LiNiSSe (P3m1)

LiNiSSe was built from LiVSSe (P3m1; itself made from LiVS2 by substitution) by replacing V by Ni.

How was it computed?
PBEsol: plane-wave DFT (VASP), gave the structure
PET-OMat-S: machine-learned potential, relaxed for itself

Computing times, on virtual CPUs of a shared server
Method | k-points | One run
PBEsol (VASP) | 10×7×10 | 2.8 min on 4 CPUs
TPSS (VASP) | 10×7×10 | 6.5 min on 12 CPUs
PET-OMat-S | n/a | under 1 s on 1 CPU
One run is the wall time to compute the 8-atom cell from scratch, at fixed geometry with those k-points, plus any analysis of its bands, orbitals and charges, which differs between methods.

The density of states is a broadened average over interpolated bands, and can be 20% or more from the value at the Fermi level itself. The properties listed below are for a state with no moment on Ni. The formation energy's elemental references include the S8 molecule.

What does the calculation predict?
Method | Formation energy (eV/atom) | Volume per atom (Å³) | Bulk modulus (GPa) | Density of states within 0.4 eV of E_F (states/eV per atom)
PBEsol | −0.649 | 15.26 | n/a | 0.59
PET-OMat-S | −0.612 | 15.62 | 60 | n/a

It has no band gap in PBEsol, and the states at the Fermi level are mainly Ni d.

What is known of its stability?
At 0 K, PET-OMat-S finds no imaginary vibration in a supercell of 64 atoms.

Where are the atoms?
The crystal is trigonal (P3m1). Its 8-atom cell in POSCAR format:
LiNiSSe
1.0
3.4615 0 0
0 5.9955 0.0001
1.7307 2.9976 5.8809
Li S Ni Se
2 2 2 2
Direct
0.762 0.7619 0.4761
0.262 0.2619 0.4761
0.393 0.0596 0.214
0.893 0.5596 0.214
0.9917 0.9917 0.0166
0.4917 0.4917 0.0166
0.6034 0.9368 0.7932
0.1034 0.4368 0.7932